Relaxed structures: Bi3Se4

A uniaxial stress strained Bi3Se4 along [0001]. Positive strain is tensile. The atoms and the rest of the lattice relaxed, so that the only stress is the imposed one.

Bi3Se4 (R-3m), -2% uniaxial strain along [0001], relaxed in r2SCAN+D3(BJ) (VASP):
{"group": "R-3m", "cell": {"a": 4.341, "c": 37.004}, "sites": [["Bi", "3a", 0, 0, 0], ["Bi", "6c", 0, 0, 0.4285], ["Se", "6c", 0, 0, 0.1321], ["Se", "6c", 0, 0, 0.2902]]}

Bi3Se4 (R-3m), -2% uniaxial strain along [0001], relaxed in rev-vdW-DF2 (VASP):
{"group": "R-3m", "cell": {"a": 4.369, "c": 36.641}, "sites": [["Bi", "3a", 0, 0, 0], ["Bi", "6c", 0, 0, 0.4297], ["Se", "6c", 0, 0, 0.1346], ["Se", "6c", 0, 0, 0.2894]]}

Bi3Se4 (R-3m), -1% uniaxial strain along [0001], relaxed in r2SCAN+D3(BJ) (VASP):
{"group": "R-3m", "cell": {"a": 4.331, "c": 37.382}, "sites": [["Bi", "3a", 0, 0, 0], ["Bi", "6c", 0, 0, 0.4283], ["Se", "6c", 0, 0, 0.1316], ["Se", "6c", 0, 0, 0.2904]]}

Bi3Se4 (R-3m), -1% uniaxial strain along [0001], relaxed in rev-vdW-DF2 (VASP):
{"group": "R-3m", "cell": {"a": 4.358, "c": 37.015}, "sites": [["Bi", "3a", 0, 0, 0], ["Bi", "6c", 0, 0, 0.4294], ["Se", "6c", 0, 0, 0.1341], ["Se", "6c", 0, 0, 0.2895]]}

Bi3Se4 (R-3m), +1% uniaxial strain along [0001], relaxed in r2SCAN+D3(BJ) (VASP):
{"group": "R-3m", "cell": {"a": 4.313, "c": 38.137}, "sites": [["Bi", "3a", 0, 0, 0], ["Bi", "6c", 0, 0, 0.4276], ["Se", "6c", 0, 0, 0.1306], ["Se", "6c", 0, 0, 0.2907]]}

Bi3Se4 (R-3m), +1% uniaxial strain along [0001], relaxed in rev-vdW-DF2 (VASP):
{"group": "R-3m", "cell": {"a": 4.335, "c": 37.763}, "sites": [["Bi", "3a", 0, 0, 0], ["Bi", "6c", 0, 0, 0.4289], ["Se", "6c", 0, 0, 0.1333], ["Se", "6c", 0, 0, 0.2898]]}

Bi3Se4 (R-3m), +2% uniaxial strain along [0001], relaxed in r2SCAN+D3(BJ) (VASP):
{"group": "R-3m", "cell": {"a": 4.304, "c": 38.515}, "sites": [["Bi", "3a", 0, 0, 0], ["Bi", "6c", 0, 0, 0.4272], ["Se", "6c", 0, 0, 0.13], ["Se", "6c", 0, 0, 0.2909]]}

Bi3Se4 (R-3m), +2% uniaxial strain along [0001], relaxed in rev-vdW-DF2 (VASP):
{"group": "R-3m", "cell": {"a": 4.326, "c": 38.137}, "sites": [["Bi", "3a", 0, 0, 0], ["Bi", "6c", 0, 0, 0.4286], ["Se", "6c", 0, 0, 0.1328], ["Se", "6c", 0, 0, 0.2899]]}

Bi3Se4 (R-3m), +2% uniaxial strain along [0001], other dimensions held, relaxed in r2SCAN+D3(BJ) (VASP):
{"group": "R-3m", "cell": {"a": 4.321, "c": 38.515}, "sites": [["Bi", "3a", 0, 0, 0], ["Bi", "6c", 0, 0, 0.427], ["Se", "6c", 0, 0, 0.1296], ["Se", "6c", 0, 0, 0.2911]]}

Bi3Se4 (R-3m), +2% uniaxial strain along [0001], other dimensions held, relaxed in rev-vdW-DF2 (VASP):
{"group": "R-3m", "cell": {"a": 4.346, "c": 38.137}, "sites": [["Bi", "3a", 0, 0, 0], ["Bi", "6c", 0, 0, 0.4283], ["Se", "6c", 0, 0, 0.1321], ["Se", "6c", 0, 0, 0.2902]]}
